Cubic MgTiCuPt from first principles

This crystal was modelled from MgTiIrPt (I-4m2) by replacing Ir by Cu.

How was it computed?
The geometry is from r2SCAN (our DFT code, 500 eV cutoff) under symmetry constraints. Values from PBEsol (our DFT code) follow a separate relaxation.

Computing times, on virtual CPUs of a shared AMD EPYC server
Method | k-points | One run
r2SCAN (our DFT code) | 13×13×13 | 99 s on 1 CPU
PBEsol (our DFT code) | 13×13×13 | 60 s on 1 CPU
OFR2 (VASP) | 13×13×13 | not given
r2SCAN+SOC (our DFT code) | 13×13×13 | 95 s on 1 CPU
HSE06 (our DFT code) | 11×11×11 | 59 s on 8 CPUs
HISS (our DFT code) | 11×11×11 | 56 s on 8 CPUs
RPA@r2SCAN (VASP) | n/a | not given
One run is the wall time to compute the 4-atom cell from scratch, at fixed geometry with those k-points, plus any analysis of its bands, orbitals and charges, which differs between methods. The RPA's time for a cell covers about twenty starts of its program, on the primitive cell and several k-meshes, which count as one run.

The plasma energy is the unscreened one, from the bands' slopes on the Fermi surface, which was sampled on a fine grid of its own, and not on the k-mesh. It is not the plasmon's energy, which is shifted by transitions between bands. Among metals that have been measured, Drude fits to optical data mostly come within 10% of such values for simple and noble metals. They are up to about 40% lower for transition metals and their compounds, and lower still for strongly correlated ones. Spin-orbit coupling can matter with Pt: in tests on metals with 5d elements, it lowered the plasma energy by 5% typically and 17% at most. The resistivity is only the part that phonons cause in a perfect, ordered crystal, by the Boltzmann equation with harmonic phonons and no thermal expansion. In tests, half of 74 compounds measured 1.1 to 2 times r2SCAN's value, or 1.2 to 2.1 times PBEsol's, in part from their defects. A quarter measured more, carbides often several times as much, and a few about a third less than was computed. Spin-orbit coupling is left out, and can matter with Pt: in tests with Ta, W, Re, Ir and Pt, leaving it out put the resistivity 4 to 36% low. With a mean free path under about 3 nm a real metal's resistivity begins to saturate. That is left out, and may be why PBEsol puts titanium's and vanadium's about 25% high. Vanadium's is 60% high in r2SCAN, which makes its coupling too strong.

Where are the atoms?
The crystal is cubic (F-43m). Its primitive cell in JSON:
{"lattice_angstrom": [[-2.1976, 2.1976, 3.1078], [2.1976, -2.1976, 3.1078], [2.1976, 2.1976, -3.1078]], "species": ["Mg", "Ti", "Cu", "Pt"], "fractional": [[0.0, 0.0, 0.0], [0.5, 0.5, 0.0], [0.25, 0.75, 0.5], [0.75, 0.25, 0.5]]}

What does the calculation predict?
Property | Method and value
Formation energy (eV/atom) | r2SCAN gives −0.569, PBEsol gives −0.515
Volume per atom (Å³) | r2SCAN gives 15.01, PBEsol gives 14.80
Resistivity from phonons at 300 K (mean over directions), in μΩ cm | r2SCAN gives 39.0, PBEsol gives 42.4
Drude plasma energy (mean over directions), in eV | r2SCAN gives 4.10, PBEsol gives 3.92

It has no band gap in r2SCAN. It has none in HSE06 or HISS either.

What is known of its stability?
At 0 K, r2SCAN finds no imaginary vibration in a supercell of 256 atoms. The RPA's numerical error is about 5 meV per atom in a crystal with a clear gap and 15 in one without, or at times three times that, so it doesn't resolve smaller differences. In RPA@r2SCAN (VASP), at the r2SCAN geometry, this crystal's formation energy from the elements is −0.520 eV/atom.